SnGe3Se2Te2 (C2/m)

The starting structure is that of GeTe (Fm-3m), with 1/4 of the Ge replaced by Sn and 1/2 of the Te replaced by Se in one ordered arrangement.

VASP relaxed the cell in PBEsol, with PBE PAW potentials (Ge_d, Se, Sn_d, Te), a 500 eV cutoff, Gaussian smearing of 0.1 eV. A copy was also relaxed with the machine-learned potential MACE-MPA-0.

Computing times, on virtual CPUs of a shared server
Method | k-points | One run
PBEsol (VASP) | 10×10×6 | 2.9 min on 12 CPUs
LAK (VASP) | 10×10×6 | 7 min on 6 CPUs
MACE-MPA-0 | n/a | under 1 s on 1 CPU
One run is the wall time to compute the 8-atom cell from scratch, at fixed geometry with those k-points, plus any analysis of its bands, orbitals and charges, which differs between methods.

A machine-learned potential finds that this structure, once disturbed, distorts and gains at least 21 meV per atom.

The crystal is monoclinic (C2/m). Its primitive cell in fractional coordinates:
a, b, c = 7.156, 7.156, 7.13 Å; α, β, γ = 99.59°, 99.59°, 33.51°
Ge 0 0 0
Ge 0.7569 0.7569 0.2265
Ge 0.2431 0.2431 0.7735
Se 0.6199 0.6199 0.8862
Se 0.3801 0.3801 0.1138
Sn 0.5 0.5 0.5
Te 0.1391 0.1391 0.3671
Te 0.8609 0.8609 0.6329

Sn has 2 Se at 2.95 and 4 Te at 3.07 Å.

Property | PBEsol | MACE-MPA-0
Formation energy (eV/atom) | −0.186 | −0.189
Volume per atom (Å³) | 24.82 | 25.97
Bulk modulus (GPa) | n/a | 49

It has no band gap in PBEsol.

At 0 K, MACE-MPA-0 finds it unstable, with imaginary vibration at the zone centre (down to 67i cm⁻¹).